Crystal record: Cu3AgCd2Ge2Te8 (C2)

This crystal was modelled from Cu2CdGeTe4 (I-42m) by replacing 25% of the Cu by Ag in an ordered pattern.

Structure relaxed by PBEsol in the program VASP. Also run on that structure: the hybrid HSE06 (VASP). Relaxed separately: the machine-learned potential PET-MAD-S 1.6+D3(BJ).

Computing times, on virtual CPUs of a shared Intel Xeon server
Method | k-points | One run
PBEsol (VASP) | 3×3×3 | not given
TM (VASP) | 3×3×3 | not given
r2SCAN (GPAW) | 3×3×3 | 20 min on 8 CPUs
ωB97X (VASP) | 2×2×2 | not given
HSE06 (VASP) | 2×2×2 | not given
PET-MAD-S 1.6+D3(BJ) | n/a | under 1 s on 1 CPU
One run is the wall time to compute the 16-atom cell from scratch, at fixed geometry with those k-points, plus any analysis of its bands, orbitals and charges, which differs between methods.

Spin-orbit coupling is left out of the properties listed below, though the crystal holds Te.

{"space_group": "C2 (No. 5)", "abc_angstrom": [8.752, 11.997, 8.778], "angles": [90, 90.02, 90], "sites": [["Ag", "2b", 0, 0.5009, 0.5], ["Cu", "2a", 0, 0.9993, 0], ["Cu", "2b", 0, 0.997, 0.5], ["Cu", "2a", 0, 0.5021, 0], ["Ge", "4c", 0.251, 0.75, 0.2456], ["Cd", "4c", 0.2533, 0.2497, 0.2466], ["Te", "4c", 0.0115, 0.3832, 0.7627], ["Te", "4c", 0.0141, 0.889, 0.2496], ["Te", "4c", 0.2373, 0.1191, 0.5136], ["Te", "4c", 0.2495, 0.6093, 0.0126]]}

At 0 K, PET-MAD-S 1.6+D3(BJ) finds no imaginary vibration at the zone centre.

Method | Band gap (eV) | Formation energy (eV/atom) | Volume per atom (Å³) | Bulk modulus (GPa)
PBEsol | 0.00 | −0.123 | 28.80 | n/a
HSE06 | 0.63 | n/a | n/a | n/a
PET-MAD-S 1.6+D3(BJ) | n/a | −0.198 | 28.98 | 50

It has no band gap in PBEsol. ωB97X typically makes a semiconductor's gap 4.2 eV too wide. The hybrid ωB97X in the program VASP disagrees on the band gap, giving 4.56 eV.